Computed properties of Mg2HfGe3O10 (Cm)

This crystal was derived from MgTi2O5 (Cmcm) by replacing Ti by Ge, then replacing 25% of the Ge by Hf in an ordered pattern.

Method
We optimised the atoms and lattice with plane-wave r2SCAN in our DFT code, keeping the symmetry. We then ran the hybrid HSE06 (VASP) on the result. For comparison we relaxed it with PBEsol (our DFT code).

Computing times, on virtual CPUs of a shared AMD EPYC server
Method | k-points | One run
r2SCAN (our DFT code) | 7×7×3 | 2.3 min on 1 CPU
PBEsol (our DFT code) | 7×7×3 | 70 s on 1 CPU
HSE06 (VASP) | 4×4×2 | not given
One run is the wall time to compute the 16-atom cell from scratch, at fixed geometry with those k-points, plus any analysis of its bands, orbitals and charges, which differs between methods.

Structure
data_Mg2HfGe3O10
_symmetry_space_group_name_H-M 'Cm'
_symmetry_Int_Tables_number 8
_cell_length_a 9.787
_cell_length_b 3.733
_cell_length_c 9.878
_cell_angle_alpha 90
_cell_angle_beta 91.74
_cell_angle_gamma 90
loop_
_atom_site_label
_atom_site_fract_x
_atom_site_fract_y
_atom_site_fract_z
O1 0.7854 0 0.756
O2 0.2132 0 0.2327
O3 0.0473 0 0.8864
O4 0.9589 0 0.1074
O5 0.9324 0 0.3933
O6 0.0417 0 0.6196
O7 0.314 0 0.9445
O8 0.6926 0 0.0464
O9 0.6934 0 0.4577
O10 0.3156 0 0.573
Mg1 0.1927 0 0.753
Mg2 0.8112 0 0.2344
Hf1 0.1299 0 0.432
Ge1 0.8653 0 0.5747
Ge2 0.8692 0 0.9355
Ge3 0.137 0 0.0533

Properties
Method | Band gap (eV) | Formation energy (eV/atom) | Volume per atom (Å³) | Mean static permittivity
r2SCAN | 3.52 | −2.400 | 11.27 | 11.9
HSE06 | 4.66 | n/a | n/a | n/a
PBEsol | 2.75 | −2.278 | 11.37 | 12.5

In r2SCAN the gap is indirect; the valence edge is mainly O p; the conduction edge is mainly Ge s and O s.

Stability
At 0 K, r2SCAN finds no imaginary vibration at the zone centre, though the machine-learned potential MACE-MPA-0 finds it unstable, with imaginary vibration in a supercell of 64 atoms (down to 51i cm⁻¹). Its r2SCAN energy of mixing from MgGe2O5 and MgHf2O5 in the Cmcm structure is +33 meV/atom.